Relaxed structures: Y5PtTe4

In Y5PtTe4, one Y atom in 15 (next to 6 Te) was replaced by Sc or Lu. All runs used one cell of 30 atoms, in which the atoms and the lattice relaxed.

Y5PtTe4 (Fmmm), relaxed in r2SCAN:
{"group": "Fmmm", "cell": {"a": 6.039, "b": 6.042, "c": 31.13}, "sites": [["Pt", "4b", 0, 0, 0.5], ["Te", "8i", 0, 0, 0.1051], ["Te", "8i", 0, 0, 0.3088], ["Y", "4a", 0, 0, 0], ["Y", "8i", 0, 0, 0.2095], ["Y", "8i", 0, 0, 0.4141]]}

Y5PtTe4 (Fmmm), relaxed in PBEsol:
{"group": "Fmmm", "cell": {"a": 5.954, "b": 5.955, "c": 30.685}, "sites": [["Pt", "4b", 0, 0, 0.5], ["Te", "8i", 0, 0, 0.1058], ["Te", "8i", 0, 0, 0.3094], ["Y", "4a", 0, 0, 0], ["Y", "8i", 0, 0, 0.2098], ["Y", "8i", 0, 0, 0.4131]]}

Sc substituting for Y (next to 6 Te) in Y5PtTe4 (Fmmm), 1 in 15, relaxed in r2SCAN (doubtful: the cell, or its vacuum, may be too small for this result):
30
Lattice="4.2611 4.2611 0 8.5169 -4.2558 0 2.1306 2.1306 -15.5283" pbc="T T T"
Pt 8.52 0.002 -15.526
Y 2.131 2.131 -15.515
Y 6.386 2.136 -15.524
Y 10.653 2.13 -15.524
Pt 4.261 4.261 -15.518
Pt 8.519 4.264 -15.526
Y 8.526 -0.004 -12.852
Y 8.513 4.27 -12.852
Y 4.261 4.261 -12.827
Te 6.396 2.126 -12.258
Te 10.643 2.14 -12.258
Te 2.131 2.131 -12.191
Te 8.582 -0.06 -9.584
Te 4.196 0.065 -9.584
Te 4.261 4.261 -9.555
Sc 2.131 2.131 -9.015
Y 6.423 2.1 -9.041
Y 10.616 2.167 -9.041
Y 4.27 -0.009 -6.517
Y 8.508 0.014 -6.517
Y 4.261 4.261 -6.505
Te 2.131 2.131 -6.036
Te 6.383 2.139 -5.951
Te 10.656 2.127 -5.951
Te 4.257 0.004 -3.277
Te 8.521 0.001 -3.277
Te 4.261 4.261 -3.272
Y 6.387 -2.126 -2.671
Y 2.131 2.131 -2.674
Y 6.391 2.132 -2.671

Sc substituting for Y (next to 6 Te) in Y5PtTe4 (Fmmm), 1 in 15, relaxed in PBEsol (doubtful: the cell, or its vacuum, may be too small for this result):
30
Lattice="4.2003 4.2003 0 8.396 -4.1957 0 2.1001 2.1001 -15.3073" pbc="T T T"
Pt 8.399 0.001 -15.305
Y 2.1 2.1 -15.294
Pt 4.2 4.2 -15.304
Pt 8.397 4.204 -15.305
Y 8.404 -0.003 -12.64
Y 4.2 4.2 -12.625
Y 8.393 4.208 -12.64
Te 6.304 2.097 -12.064
Te 10.493 2.108 -12.064
Te 2.1 2.1 -11.98
Te 8.459 -0.058 -9.466
Te 4.137 0.063 -9.466
Te 4.2 4.2 -9.446
Sc 2.1 2.1 -8.868
Y 6.326 2.074 -8.902
Y 10.47 2.131 -8.902
Y 4.203 -0.003 -6.432
Y 8.393 0.008 -6.432
Y 4.2 4.2 -6.428
Te 2.1 2.1 -5.918
Te 6.295 2.105 -5.845
Te 10.501 2.1 -5.845
Te 4.198 0.002 -3.252
Te 8.398 0.002 -3.252
Te 4.2 4.2 -3.249
Y 6.297 -2.097 -2.662
Y 2.1 2.1 -2.674
Y 6.299 2.101 -2.662
Y 4.196 0.004 0.001
Y 8.4 0 0.001

Lu substituting for Y (next to 6 Te) in Y5PtTe4 (Fmmm), 1 in 15, relaxed in r2SCAN (doubtful: the cell, or its vacuum, may be too small for this result):
30
Lattice="4.2644 4.2644 0 8.5263 -4.262 0 2.1322 2.1322 -15.5555" pbc="T T T"
Pt 4.264 4.264 -15.553
Y 2.132 2.132 -15.55
Y 8.529 -0.001 -12.883
Y 4.264 4.264 -12.873
Y 8.526 4.267 -12.883
Te 6.398 2.13 -12.277
Te 10.657 2.136 -12.277
Te 2.132 2.132 -12.239
Te 4.228 0.036 -9.607
Te 8.563 -0.034 -9.607
Te 4.264 4.264 -9.588
Lu 2.132 2.132 -9.051
Y 6.419 2.11 -9.034
Y 10.636 2.157 -9.034
Y 4.279 -0.014 -6.525
Y 8.512 0.017 -6.525
Y 4.264 4.264 -6.514
Te 2.132 2.132 -6.017
Te 6.388 2.141 -5.947
Te 10.667 2.126 -5.947
Te 4.261 0.003 -3.278
Te 8.53 -0.001 -3.278
Te 4.264 4.264 -3.275
Y 6.394 -2.129 -2.672
Y 2.132 2.132 -2.676
Y 6.397 2.132 -2.672
Pt 6.395 -2.131 0.001
Y 4.26 0.005 0.001
Y 8.531 -0.002 0.001
Pt 6.396 2.133 0.001

Lu substituting for Y (next to 6 Te) in Y5PtTe4 (Fmmm), 1 in 15, relaxed in PBEsol (doubtful: the cell, or its vacuum, may be too small for this result):
30
Lattice="4.204 4.204 0 8.4061 -4.2021 0 2.102 2.102 -15.3355" pbc="T T T"
Y 2.102 2.102 -15.332
Y 8.409 -0.001 -12.671
Y 4.204 4.204 -12.667
Y 8.406 4.206 -12.671
Te 6.307 2.101 -12.082
Te 10.507 2.105 -12.082
Te 2.102 2.102 -12.04
Te 4.174 0.03 -9.49
Te 8.437 -0.029 -9.49
Te 4.204 4.204 -9.479
Lu 2.102 2.102 -8.901
Y 6.322 2.086 -8.899
Y 10.492 2.12 -8.899
Y 4.211 -0.007 -6.44
Y 8.399 0.009 -6.44
Y 4.204 4.204 -6.436
Te 2.102 2.102 -5.893
Te 6.301 2.107 -5.845
Te 10.513 2.099 -5.845
Te 4.202 0.002 -3.254
Te 8.408 0 -3.254
Te 4.204 4.204 -3.253
Y 6.304 -2.1 -2.664
Y 2.102 2.102 -2.671
Y 6.306 2.102 -2.664
Pt 6.305 -2.101 0.001
Y 4.201 0.003 0
Y 8.409 -0.001 0
Pt 2.102 2.102 -0.001
Pt 6.305 2.103 0.001
